Relaxed structures: Ag2ZnIn

In Ag2ZnIn, one Ag atom in 16 was replaced by Cu, Cd or Au. All runs used one cell of 32 atoms, in which the atoms and the lattice relaxed.

Ag2ZnIn (I4/mmm), relaxed in r2SCAN:
{"group": "I4/mmm", "cell": {"a": 4.211, "c": 8.021}, "sites": [["Ag", "4d", 0, 0.5, 0.25], ["In", "2b", 0, 0, 0.5], ["Zn", "2a", 0, 0, 0]]}

Ag2ZnIn (I4/mmm), relaxed in PBEsol:
{"group": "I4/mmm", "cell": {"a": 4.182, "c": 7.906}, "sites": [["Ag", "4d", 0, 0.5, 0.25], ["In", "2b", 0, 0, 0.5], ["Zn", "2a", 0, 0, 0]]}

Ag2ZnIn (I4/mmm), relaxed in HSE03:
{"group": "I4/mmm", "cell": {"a": 4.264, "c": 8.041}, "sites": [["Ag", "4d", 0, 0.5, 0.25], ["In", "2b", 0, 0, 0.5], ["Zn", "2a", 0, 0, 0]]}

Ag2ZnIn (I4/mmm), relaxed in HSE06:
{"group": "I4/mmm", "cell": {"a": 4.259, "c": 8.022}, "sites": [["Ag", "4d", 0, 0.5, 0.25], ["In", "2b", 0, 0, 0.5], ["Zn", "2a", 0, 0, 0]]}

Cu substituting for Ag in Ag2ZnIn (I4/mmm), 1 in 16, relaxed in r2SCAN:
{"group": "I-4m2", "cell": {"a": 8.4, "c": 15.946}, "sites": [["Ag", "2a", 0, 0, 0], ["Ag", "2b", 0, 0, 0.5], ["Ag", "2c", 0, 0.5, 0.25], ["Ag", "4e", 0, 0, 0.2548], ["Ag", "4f", 0, 0.5, 0.0053], ["Ag", "8g", 0.2496, 0.2496, 0], ["Ag", "8h", 0.2464, 0.2536, 0.75], ["Cu", "2d", 0, 0.5, 0.75], ["In", "8i", 0, 0.2453, 0.1267], ["In", "8i", 0, 0.2594, 0.6257], ["Zn", "8i", 0, 0.2485, 0.3748], ["Zn", "8i", 0, 0.2541, 0.8709]]}

Cu substituting for Ag in Ag2ZnIn (I4/mmm), 1 in 16, relaxed in PBEsol:
{"group": "I-4m2", "cell": {"a": 8.345, "c": 15.721}, "sites": [["Ag", "2b", 0, 0, 0.5], ["Ag", "2c", 0, 0.5, 0.25], ["Ag", "2d", 0, 0.5, 0.75], ["Ag", "4e", 0, 0, 0.2545], ["Ag", "4f", 0, 0.5, 0.5039], ["Ag", "8g", 0.2466, 0.2466, 0], ["Ag", "8h", 0.2497, 0.2503, 0.25], ["Cu", "2a", 0, 0, 0], ["In", "8i", 0, 0.2414, 0.8758], ["In", "8i", 0, 0.2538, 0.3765], ["Zn", "8i", 0, 0.2462, 0.1215], ["Zn", "8i", 0, 0.2518, 0.6248]]}

Cu substituting for Ag in Ag2ZnIn (I4/mmm), 1 in 16, relaxed in HSE06:
{"group": "I-4m2", "cell": {"a": 8.519, "c": 15.884}, "sites": [["Ag", "2a", 0, 0, 0], ["Ag", "2b", 0, 0, 0.5], ["Ag", "2c", 0, 0.5, 0.25], ["Ag", "4e", 0, 0, 0.2542], ["Ag", "4f", 0, 0.5, 0.005], ["Ag", "8g", 0.2496, 0.2496, 0], ["Ag", "8h", 0.2467, 0.2533, 0.75], ["Cu", "2d", 0, 0.5, 0.75], ["In", "8i", 0, 0.2458, 0.1266], ["In", "8i", 0, 0.2589, 0.6258], ["Zn", "8i", 0, 0.2483, 0.3748], ["Zn", "8i", 0, 0.2537, 0.8716]]}

Cd substituting for Ag in Ag2ZnIn (I4/mmm), 1 in 16, relaxed in r2SCAN:
{"group": "I-4m2", "cell": {"a": 8.29, "c": 16.704}, "sites": [["Ag", "2a", 0, 0, 0], ["Ag", "2b", 0, 0, 0.5], ["Ag", "2c", 0, 0.5, 0.25], ["Ag", "4e", 0, 0, 0.2497], ["Ag", "4f", 0, 0.5, 0.0006], ["Ag", "8g", 0.2496, 0.2496, 0], ["Ag", "8h", 0.2496, 0.2504, 0.25], ["Cd", "2d", 0, 0.5, 0.75], ["In", "8i", 0, 0.2464, 0.6233], ["In", "8i", 0, 0.2498, 0.1253], ["Zn", "8i", 0, 0.2478, 0.8782], ["Zn", "8i", 0, 0.2512, 0.3745]]}

Cd substituting for Ag in Ag2ZnIn (I4/mmm), 1 in 16, relaxed in PBEsol:
{"group": "I-4m2", "cell": {"a": 8.275, "c": 16.288}, "sites": [["Ag", "2b", 0, 0, 0.5], ["Ag", "2c", 0, 0.5, 0.25], ["Ag", "2d", 0, 0.5, 0.75], ["Ag", "4e", 0, 0, 0.2508], ["Ag", "4f", 0, 0.5, 0.0002], ["Ag", "8g", 0.2499, 0.2499, 0.5], ["Ag", "8h", 0.2495, 0.2505, 0.25], ["Cd", "2a", 0, 0, 0], ["In", "8i", 0, 0.2503, 0.3754], ["In", "8i", 0, 0.2536, 0.8731], ["Zn", "8i", 0, 0.249, 0.6244], ["Zn", "8i", 0, 0.2525, 0.1281]]}

Cd substituting for Ag in Ag2ZnIn (I4/mmm), 1 in 16, relaxed in HSE06:
{"group": "I-4m2", "cell": {"a": 8.461, "c": 16.422}, "sites": [["Ag", "2a", 0, 0, 0], ["Ag", "2b", 0, 0, 0.5], ["Ag", "2c", 0, 0.5, 0.25], ["Ag", "4e", 0, 0, 0.2503], ["Ag", "4f", 0, 0.5, 0.0019], ["Ag", "8g", 0.2494, 0.2494, 0], ["Ag", "8h", 0.2497, 0.2503, 0.75], ["Cd", "2d", 0, 0.5, 0.75], ["In", "8i", 0, 0.2472, 0.6228], ["In", "8i", 0, 0.2492, 0.1257], ["Zn", "8i", 0, 0.2475, 0.8784], ["Zn", "8i", 0, 0.2506, 0.3743]]}

Au substituting for Ag in Ag2ZnIn (I4/mmm), 1 in 16, relaxed in r2SCAN:
{"group": "I-4m2", "cell": {"a": 8.432, "c": 15.997}, "sites": [["Ag", "2a", 0, 0, 0], ["Ag", "2b", 0, 0, 0.5], ["Ag", "2c", 0, 0.5, 0.25], ["Ag", "4e", 0, 0, 0.2509], ["Ag", "4f", 0, 0.5, 0.0011], ["Ag", "8g", 0.2498, 0.2498, 0], ["Ag", "8h", 0.2482, 0.2518, 0.25], ["Au", "2d", 0, 0.5, 0.75], ["In", "8i", 0, 0.2486, 0.1251], ["In", "8i", 0, 0.2509, 0.625], ["Zn", "8i", 0, 0.2497, 0.3746], ["Zn", "8i", 0, 0.251, 0.874]]}

Au substituting for Ag in Ag2ZnIn (I4/mmm), 1 in 16, relaxed in PBEsol:
{"group": "I-4m2", "cell": {"a": 8.374, "c": 15.775}, "sites": [["Ag", "2a", 0, 0, 0], ["Ag", "2b", 0, 0, 0.5], ["Ag", "2c", 0, 0.5, 0.25], ["Ag", "4e", 0, 0, 0.2506], ["Ag", "4f", 0, 0.5, 0.0008], ["Ag", "8g", 0.2497, 0.2497, 0], ["Ag", "8h", 0.2485, 0.2515, 0.25], ["Au", "2d", 0, 0.5, 0.75], ["In", "8i", 0, 0.249, 0.125], ["In", "8i", 0, 0.2503, 0.6249], ["Zn", "8i", 0, 0.2499, 0.3748], ["Zn", "8i", 0, 0.2508, 0.8742]]}

Au substituting for Ag in Ag2ZnIn (I4/mmm), 1 in 16, relaxed in HSE03:
{"group": "I-4m2", "cell": {"a": 8.54, "c": 16.018}, "sites": [["Ag", "2b", 0, 0, 0.5], ["Ag", "2c", 0, 0.5, 0.25], ["Ag", "2d", 0, 0.5, 0.75], ["Ag", "4e", 0, 0, 0.2521], ["Ag", "4f", 0, 0.5, 0.5014], ["Ag", "8g", 0.2489, 0.2489, 0.5], ["Ag", "8h", 0.2496, 0.2504, 0.25], ["Au", "2a", 0, 0, 0], ["In", "8i", 0, 0.2484, 0.8749], ["In", "8i", 0, 0.2522, 0.3754], ["Zn", "8i", 0, 0.2483, 0.1238], ["Zn", "8i", 0, 0.2502, 0.6243]]}

Au substituting for Ag in Ag2ZnIn (I4/mmm), 1 in 16, relaxed in HSE06:
{"group": "I-4m2", "cell": {"a": 8.529, "c": 15.983}, "sites": [["Ag", "2a", 0, 0, 0], ["Ag", "2b", 0, 0, 0.5], ["Ag", "2c", 0, 0.5, 0.25], ["Ag", "4e", 0, 0, 0.2516], ["Ag", "4f", 0, 0.5, 0.0022], ["Ag", "8g", 0.2495, 0.2495, 0], ["Ag", "8h", 0.249, 0.251, 0.25], ["Au", "2d", 0, 0.5, 0.75], ["In", "8i", 0, 0.2477, 0.1255], ["In", "8i", 0, 0.2517, 0.6248], ["Zn", "8i", 0, 0.2498, 0.3743], ["Zn", "8i", 0, 0.2518, 0.8738]]}
